Relaxed structures: HfTi2N3

One point defect at a time was put into HfTi2N3: N vacancy (next to 6 Ti); Ti vacancy. The perfect cell has 24 atoms. Its lattice was held, and the atoms relaxed.

A neutral Ti vacancy in HfTi2N3 (P-3m1), 24-atom cell, relaxed in PBE (VASP):
{"group": "P3m1", "cell": {"a": 6.185, "c": 7.492}, "sites": [["Hf", "1b", "1/3", "2/3", 0.488], ["Hf", "3d", 0.3286, 0.1643, 0.5098], ["N", "1a", 0, 0, 0.3267], ["N", "1b", "1/3", "2/3", 0.0006], ["N", "1c", "2/3", "1/3", 0.6762], ["N", "3d", 0.1736, 0.3473, 0.667], ["N", "3d", 0.3435, 0.1718, 0.003], ["N", "3d", 0.502, 0.004, 0.3256], ["Ti", "1c", "2/3", "1/3", 0.1709], ["Ti", "3d", 0.1598, 0.3196, 0.1473], ["Ti", "3d", 0.5018, 0.0036, 0.8455]]}
